Relaxed structures: In3GaP2Sb2

In In3GaP2Sb2, one Ga atom in 4 was replaced by Si or Zn. All runs used one cell of 32 atoms, in which the atoms and the lattice relaxed.

Si substituting for Ga in In3GaP2Sb2 (P1), 1 in 4, relaxed in r2SCAN:
32
Lattice="-7.1552 -6.5421 0.0238 5.8288 -2.1797 7.3105 -1.3283 8.7259 7.339" pbc="T T T"
In -4.058 -4.353 1.929
Sb -1.247 0.02 2.251
In -0.514 -2.178 3.821
In -0.536 2.215 3.84
P -5.138 -4.359 4.222
P 2.026 -2.2 4.239
P -5.133 0.025 4.257
In -4.43 -2.179 5.407
In 2.739 0.005 5.408
In -4.403 2.207 5.46
P -1.919 -6.512 5.999
P -1.935 -2.203 6.002
P -1.892 2.237 6.083
P -1.902 6.487 6.093
Ga -1.475 -4.355 7.118
Ga -1.471 -0.036 7.137
Si -1.477 4.363 7.112
Sb 1.096 -4.339 7.701
Sb 1.106 -0.007 7.69
Sb -6.054 2.183 7.722
Sb 1.052 4.363 7.682
In 1.788 -2.171 9.283
In -5.407 0.007 9.305
In 1.753 2.17 9.269
Sb -2.598 -4.343 9.549
Sb -2.56 4.365 9.507
Sb -2.605 -0.04 9.57
In -1.867 2.157 11.139
In -1.854 -2.202 11.198
P 0.672 2.183 11.553
In 1.418 4.336 12.777
Ga 4.352 6.586 14.453

Si substituting for Ga in In3GaP2Sb2 (P1), 1 in 4, relaxed in PBEsol:
32
Lattice="-7.1198 -6.506 0.0253 5.8 -2.1695 7.2685 -1.3238 8.6782 7.2963" pbc="T T T"
In -4.042 -4.326 1.922
Sb -1.239 0.02 2.237
In -0.512 -2.17 3.799
In -0.536 2.205 3.822
P -5.118 -4.336 4.204
P 2.014 -2.191 4.223
P -5.11 0.027 4.24
In -4.405 -2.167 5.375
In 2.729 0.004 5.376
In -4.376 2.197 5.43
P -1.907 -6.481 5.964
P -1.924 -2.19 5.967
P -1.881 2.223 6.052
P -1.891 6.452 6.061
Ga -1.472 -4.334 7.068
Ga -1.468 -0.037 7.088
Si -1.47 4.338 7.066
Sb 1.1 -0.006 7.644
Sb 1.05 4.342 7.635
Sb 1.09 -4.312 7.656
Sb -6.028 2.172 7.676
In 1.778 -2.157 9.236
In 1.742 2.16 9.22
In -5.384 0.009 9.258
Sb -2.585 -4.321 9.492
Sb -2.594 -0.049 9.512
Sb -2.552 4.338 9.45
In -1.846 -2.196 11.141
In -1.862 2.141 11.071
P 0.663 2.169 11.492
In 1.414 4.308 12.705
Ga 4.324 6.547 14.362

Zn substituting for Ga in In3GaP2Sb2 (P1), 1 in 4, relaxed in r2SCAN:
32
Lattice="-7.2048 -6.36 -0.0133 5.908 -2.1195 7.4816 -1.285 8.4673 7.4563" pbc="T T T"
In -4.022 -4.25 2.05
Sb -1.269 -0.017 2.215
In -0.528 -2.151 3.916
In -0.524 2.084 3.938
P -5.182 -4.238 4.296
P 2.021 -2.106 4.28
P -5.179 -0.024 4.279
In 2.785 0 5.539
In -4.396 2.094 5.51
In -4.421 -2.128 5.573
P -1.912 -6.353 6.114
P -1.902 -2.135 6.113
P -1.911 2.082 6.101
Zn -1.448 4.231 7.199
Ga -1.408 -4.247 7.297
Ga -1.42 -0.003 7.255
Sb 1.174 -4.265 7.831
Sb 1.158 0 7.838
Sb -6.035 2.119 7.811
Sb 1.104 4.236 7.819
In 1.845 -2.133 9.493
In -5.336 -0.03 9.453
In 1.86 2.149 9.478
Sb -2.524 4.226 9.648
Sb -2.557 -4.255 9.718
Sb -2.546 0.017 9.688
In -1.818 -2.104 11.39
In -1.794 2.152 11.386
P 0.757 2.114 11.761
In 1.522 4.253 12.981
P 4.007 4.26 13.575
Ga 4.5 6.343 14.727

Zn substituting for Ga in In3GaP2Sb2 (P1), 1 in 4, relaxed in PBEsol:
32
Lattice="-7.1591 -6.3248 -0.0193 5.878 -2.1092 7.447 -1.2742 8.4246 7.4181" pbc="T T T"
In -3.988 -4.226 2.044
Sb -1.258 -0.017 2.2
In -0.524 -2.142 3.891
In -0.519 2.073 3.912
P -5.147 -4.212 4.277
P 2.009 -2.095 4.266
P -5.146 -0.023 4.263
In -4.39 -2.115 5.547
In 2.774 0 5.515
In -4.364 2.085 5.479
P -1.892 -6.319 6.078
P -1.885 -2.121 6.079
P -1.892 2.083 6.07
Zn -1.443 4.21 7.143
Ga -1.407 0 7.21
Ga -1.395 -4.223 7.251
Sb 1.176 -4.245 7.794
Sb 1.157 0.002 7.804
Sb -5.99 2.113 7.771
Sb 1.086 4.216 7.784
In -5.298 -0.028 9.405
In 1.853 2.143 9.435
In 1.839 -2.123 9.45
Sb -2.521 0.018 9.634
Sb -2.488 4.205 9.583
Sb -2.53 -4.231 9.663
In -1.798 -2.093 11.327
In -1.777 2.143 11.322
P 0.757 2.104 11.708
In 1.523 4.232 12.915
P 3.993 4.229 13.511
Ga -2.678 -0.015 14.629
